Hexagonal Li2AuP from first principles

The starting structure is that of Li2CuP (P6_3/mmc), with Cu replaced by Au.

Method
The geometry is from PBE (420 eV cutoff) under symmetry constraints. Values from r2SCAN+SOC and the machine-learned potential PET-OMat-S follow a separate relaxation.

Computing times, on virtual CPUs of a shared Intel Xeon (Granite Rapids) server
Method | k-points | One run
PBE | 11×11×5 | 38 s on 1 CPU
r2SCAN+SOC | 11×11×5 | 1.8 min on 4 CPUs
PET-OMat-S | n/a | under 1 s on 1 CPU
One run is the wall time to compute the 8-atom cell from scratch, at fixed geometry with those k-points, plus any analysis of its bands, orbitals and charges, which differs between methods.

The density of states is a broadened average over interpolated bands, and can be 20% or more from the value at the Fermi level itself. The formation energy's elemental references include orthorhombic P.

Properties
Property | PBE | r2SCAN+SOC | PET-OMat-S
Formation energy (eV/atom) | −0.609 | −0.657 | −0.610
Volume per atom (Å³) | 15.55 | 15.19 | 15.42
Bulk modulus (GPa) | 61 | n/a | 60
Density of states at E_F (states/eV per atom) | 0.08 | 0.08 | n/a
Shear modulus (GPa) | 28 | n/a | 31
Highest phonon at Γ (cm⁻¹) | 424 | n/a | 421

It has no band gap in PBE, and the states at the Fermi level are mainly P p and Au d.

Stability
At 0 K, PBE finds no imaginary vibration at the zone centre, though PET-OMat-S finds it unstable, with imaginary vibration at the zone centre (down to 63i cm⁻¹).

Structure
The crystal is hexagonal (P63/mmc). Its primitive cell in POSCAR format:
Li2AuP
1.0
4.2938 0 0
-2.1469 3.7185 0
0 0 7.7903
Li P Au
4 2 2
Direct
0.6667 0.3333 0.9193
0.3333 0.6667 0.4193
0.6667 0.3333 0.5807
0.3333 0.6667 0.0807
0.6667 0.3333 0.25
0.3333 0.6667 0.75
0 0 0.75
0 0 0.25